Crystal record: Gd4Os7Ge6 (Im-3m)

The starting structure is that of Er4Os7Ge6 (Im-3m), with Er replaced by Gd.

VASP relaxed the atoms and the lattice in PBE+U, with PBE PAW potentials (Ge_d, Gd, Os), a 520 eV cutoff, Gaussian smearing of 0.1 eV, U = 6 eV on Gd f and 5×5×5 k-points along the computed cell's own vectors. The spins are collinear and spin–orbit coupling is left out, so no moment has an orbital part. An atom's moment is the part within a sphere round it, so the atoms' moments needn't add up to the cell's. In a test, a search of spin orders like the one below ended with antiparallel spins for three in four known antiferromagnets, and with parallel ones for seven in eight ferromagnets.

Computing times, on virtual CPUs of a shared server
Method | k-points | Work | Runs | Total CPU time
PBE+U (VASP) | 5×5×5 | 1 cell of 17 atoms, relaxed | 4 | 6.2 h
A total includes any relaxation, mostly from another method's geometry, and further runs for band edges, spin states, other properties or references, whose cells and meshes can differ.

The PBE+U formation energy is against the pure elements, each relaxed by the same method, and has no fitted corrections. In a test on known compounds, such values lay typically 0.05 eV per atom from measured enthalpies, and over 0.18 in one case of ten. It doesn't show whether the crystal is stable against other compounds.

The crystal is cubic (Im-3m). Its 17-atom cell in extended XYZ format, in Å:
17
Lattice="-4.2151 4.2151 4.2151 4.2151 -4.2151 4.2151 4.2151 4.2151 -4.2151" pbc="T T T"
Ge 0 0 5.79
Ge 0 2.64 0
Ge 2.64 0 0
Ge 0 0 2.64
Ge 0 5.79 0
Ge 5.79 0 0
Gd 2.108 2.108 -2.108
Gd 2.108 -2.108 2.108
Gd -2.108 2.108 2.108
Gd 2.108 2.108 2.108
Os 0 4.215 2.108
Os 0 2.108 4.215
Os 2.108 4.215 0
Os 4.215 2.108 0
Os 4.215 0 2.108
Os 2.108 0 4.215
Os 0 0 0

Spin moments in μB, in the same order of atoms:
PBE+U: −0.01 −0.01 −0.01 −0.01 −0.01 −0.01 6.88 6.88 6.88 6.88 −0.25 −0.25 −0.25 −0.25 −0.25 −0.25 0.00

Net spin moment of the 17-atom cell: PBE+U gives 27.02 μB
Formation energy: PBE+U gives −0.346 eV/atom
Volume: PBE+U gives 17.62 Å³ per atom

In PBE+U the state given has parallel spins, and no gap or one of under 0.1 eV. Its spins started with sizes of 7 μB on Gd. The crystal was first relaxed from a start with parallel spins, and two other patterns of signs were then tried at that geometry. The first state is the one given. The nearest other had antiparallel spins that don't cancel, with a net moment of 13.40 μB for this cell, and lay 6 meV per atom of Gd above it. So small a difference leaves the true order open. The relaxation kept the symmetry of the atoms and their starting spins. Any distortions of under 0.02 Å were then averaged out.